Crystal record: Mo3Co3Ru2 (Pmm2)

This crystal was derived from Mo3Co3Pt2 (Pmm2; itself made from Mo3Al by substitution) by replacing Pt by Ru.

PBEsol: plane-wave DFT (our DFT code), gave the structure
HSE06: hybrid DFT (our DFT code), relaxed for itself
SevenNet-l3i5: machine-learned potential, relaxed for itself

Computing times, on virtual CPUs of a shared AMD EPYC server
Method | k-points | One run
PBEsol (our DFT code) | 7×7×7 | 1.9 min on 1 CPU
MN15-L (VASP) | 7×7×7 | not given
r2SCAN (our DFT code) | 7×7×7 | 2.3 min on 1 CPU
HSE06 (our DFT code) | 6×6×6 | 2.4 min on 8 CPUs
SevenNet-l3i5 | n/a | under 1 s on 1 CPU
One run is the wall time to compute the 8-atom cell from scratch, at fixed geometry with those k-points, plus any analysis of its bands, orbitals and charges, which differs between methods.

A machine-learned potential finds that this structure, once disturbed, distorts and gains at least 26 meV per atom. PBEsol: This metal's shear constants change too much with the k-mesh or smearing to give. HSE06 tends to make a metal's bands too wide and its moments too large, so a GGA is often nearer to measurement. The density of states is a broadened average over interpolated bands, and can be 20% or more from the value at the Fermi level itself. Bulk Mo3Co3Ru2 was computed with parallel spins. At its relaxed geometry under PBEsol, one antiparallel start ends within 15 meV per magnetic atom, so the true order is left open.

The crystal is orthorhombic (Pmm2). Its primitive cell in extended XYZ format, in Å:
8
Lattice="4.6631 0 0 0 4.8145 0 0 0 4.6999" pbc="T T T"
Co 0 2.407 3.569
Co 3.498 0 2.381
Co 1.165 0 2.381
Mo 0 2.407 1.239
Mo 2.332 1.199 4.637
Mo 2.332 3.616 4.637
Ru 0 0 4.663
Ru 2.332 2.407 2.341

Property | Method and value
Formation energy (eV/atom) | PBEsol gives 0.182, SevenNet-l3i5 gives 0.127
Spin moment per atom (μB) | PBEsol gives 0.34, HSE06 gives 0.84
Volume per atom (Å³) | PBEsol gives 13.19, SevenNet-l3i5 gives 13.71
Bulk modulus (GPa) | PBEsol gives 256
Density of states at E_F (states/eV per atom) | PBEsol gives 1.23, HSE06 gives 0.46

It has no band gap in PBEsol, and the states at the Fermi level are mainly Co d and Mo d. It has none in HSE06 either.

At 0 K, PBEsol finds no imaginary vibration at the zone centre, though SevenNet-l3i5 finds it unstable, with imaginary vibration at the zone centre (down to 42i cm⁻¹). In PBEsol it is unstable against its elements.